Relaxed structures: CdHgCa2S4

In CdHgCa2S4, one S atom in 16 (next to 1 Ca and 3 Cd) was replaced by P, Cl or As. All runs used one cell of 32 atoms, in which the atoms and the lattice relaxed.

P substituting for S (next to 1 Ca and 3 Cd) in CdHgCa2S4 (P3m1), 1 in 16, spin-polarized, relaxed in PBE:
{"group": "P3m1", "cell": {"a": 8.754, "c": 13.961}, "sites": [["Ca", "1a", 0, 0, 0.7499], ["Ca", "1b", "1/3", "2/3", 0.2477], ["Ca", "3d", 0.3333, 0.1666, 0.245], ["Ca", "3d", 0.5001, 0.0002, 0.7481], ["Cd", "1c", "2/3", "1/3", 0.9979], ["Cd", "3d", 0.1678, 0.3357, 0.9962], ["Hg", "1c", "2/3", "1/3", 0.4996], ["Hg", "3d", 0.1659, 0.3319, 0.4997], ["P", "1a", 0, 0, 0.9597], ["S", "1b", "1/3", "2/3", 0.4455], ["S", "1c", "2/3", "1/3", 0.1818], ["S", "1c", "2/3", "1/3", 0.685], ["S", "3d", 0.1655, 0.3309, 0.6861], ["S", "3d", 0.1674, 0.3348, 0.1824], ["S", "3d", 0.3333, 0.1666, 0.443], ["S", "3d", 0.5, 0.0001, 0.9439]]}

Cl substituting for S (next to 1 Ca and 3 Cd) in CdHgCa2S4 (P3m1), 1 in 16, relaxed in PBE:
{"group": "P3m1", "cell": {"a": 8.848, "c": 13.883}, "sites": [["Ca", "1a", 0, 0, 0.7477], ["Ca", "1b", "1/3", "2/3", 0.2566], ["Ca", "3d", 0.0001, 0.5, 0.7401], ["Ca", "3d", 0.334, 0.167, 0.2479], ["Cd", "1c", "2/3", "1/3", 0], ["Cd", "3d", 0.1866, 0.3733, 0.0029], ["Cl", "1a", 0, 0, 0.9469], ["Hg", "1c", "2/3", "1/3", 0.4944], ["Hg", "3d", 0.1651, 0.3303, 0.4963], ["S", "1b", "1/3", "2/3", 0.4517], ["S", "1c", "2/3", "1/3", 0.1837], ["S", "1c", "2/3", "1/3", 0.6851], ["S", "3d", 0.1647, 0.3295, 0.688], ["S", "3d", 0.168, 0.3361, 0.1839], ["S", "3d", 0.3331, 0.1666, 0.4444], ["S", "3d", 0.5016, 0.0032, 0.9411]]}

As substituting for S (next to 1 Ca and 3 Cd) in CdHgCa2S4 (P3m1), 1 in 16, spin-polarized, relaxed in PBE:
{"group": "P3m1", "cell": {"a": 8.783, "c": 13.968}, "sites": [["As", "1a", 0, 0, 0.9585], ["Ca", "1a", 0, 0, 0.7424], ["Ca", "1b", "1/3", "2/3", 0.249], ["Ca", "3d", 0.3332, 0.1666, 0.2449], ["Ca", "3d", 0.5002, 0.0004, 0.7482], ["Cd", "1c", "2/3", "1/3", 0.9989], ["Cd", "3d", 0.1715, 0.3431, 0.9977], ["Hg", "1c", "2/3", "1/3", 0.4997], ["Hg", "3d", 0.1662, 0.3323, 0.4988], ["S", "1b", "1/3", "2/3", 0.4459], ["S", "1c", "2/3", "1/3", 0.1825], ["S", "1c", "2/3", "1/3", 0.6854], ["S", "3d", 0.1668, 0.3335, 0.6853], ["S", "3d", 0.1678, 0.3357, 0.1838], ["S", "3d", 0.3334, 0.1667, 0.4431], ["S", "3d", 0.5004, 0.0008, 0.9441]]}

As substituting for S (next to 1 Ca and 3 Cd) in CdHgCa2S4 (P3m1), 1 in 16, spin-polarized, relaxed in r2SCAN:
{"group": "P3m1", "cell": {"a": 8.72, "c": 13.894}, "sites": [["As", "1a", 0, 0, 0.9595], ["Ca", "1a", 0, 0, 0.7449], ["Ca", "1b", "1/3", "2/3", 0.2504], ["Ca", "3d", 0.3332, 0.1666, 0.2453], ["Ca", "3d", 0.5001, 0.0003, 0.7479], ["Cd", "1c", "2/3", "1/3", 0.9983], ["Cd", "3d", 0.1719, 0.3438, 0.9976], ["Hg", "1c", "2/3", "1/3", 0.499], ["Hg", "3d", 0.1659, 0.3318, 0.4985], ["S", "1b", "1/3", "2/3", 0.4476], ["S", "1c", "2/3", "1/3", 0.1816], ["S", "1c", "2/3", "1/3", 0.684], ["S", "3d", 0.1664, 0.3327, 0.6843], ["S", "3d", 0.1681, 0.3362, 0.1831], ["S", "3d", 0.3334, 0.1667, 0.4437], ["S", "3d", 0.5005, 0.001, 0.9443]]}
